Pb3Hg5S8 (P3m1)

Pb3Hg5S8 was derived from Pb3Cd5S8 (P3m1; itself made from CdS by substitution) by replacing Cd by Hg.

How was it computed?
We optimised the atoms and lattice with plane-wave r2SCAN in VASP, keeping the symmetry. We then ran the hybrid HSE06 (VASP) on the result. For comparison we relaxed it with PBEsol (VASP).

Computing times, on virtual CPUs of a shared Intel Xeon server
Method | k-points | One run
r2SCAN (VASP) | 10×10×1 | not given
r2SCAN (GPAW) | 10×10×1 | 16 min on 8 CPUs
PBEsol (VASP) | 10×10×1 | not given
TASK (VASP) | 10×10×1 | not given
HSE06 (VASP) | 5×5×1 | not given
One run is the wall time to compute the 16-atom cell from scratch, at fixed geometry with those k-points, plus any analysis of its bands, orbitals and charges, which differs between methods.

A machine-learned potential finds that this structure, once disturbed, distorts and gains at least 34 meV per atom. Spin-orbit coupling is left out of the properties listed below, though the crystal holds Hg and Pb. The formation energy's elemental references include the S8 molecule.

What does the calculation predict?
Property | r2SCAN | HSE06 | PBEsol
Band gap (eV) | 0.37 | 0.91 | 0.16
Formation energy (eV/atom) | −0.279 | n/a | −0.213
Volume per atom (Å³) | 29.29 | n/a | 28.45
Harmonic-mean electron mass (m_e) | 0.117 | n/a | n/a

In r2SCAN the gap is direct; the valence edge is mainly S p and Hg d; the conduction edge is mainly Hg s, S s and S p. In GPAW, r2SCAN gives a formation energy of −0.323 eV/atom.

What is known of its stability?
At 0 K, the machine-learned potential PET-OMat-S finds a vibration that is very soft or unstable.

Where are the atoms?
The crystal is trigonal (P3m1). Its primitive cell in POSCAR format:
Pb3Hg5S8
1.0
4.2254 0 0
-2.1127 3.6593 0
0 0 30.313
S Hg Pb
8 5 3
Direct
0 0 0.2173
0.6667 0.3333 0.1053
0 0 0.4413
0.6667 0.3333 0.3293
0 0 0.7332
0.6667 0.3333 0.5861
0 0 0.9926
0.6667 0.3333 0.8457
0 0 0.129
0.6667 0.3333 0.0175
0 0 0.353
0.6667 0.3333 0.2411
0.6667 0.3333 0.758
0 0 0.6305
0.6667 0.3333 0.4846
0 0 0.8894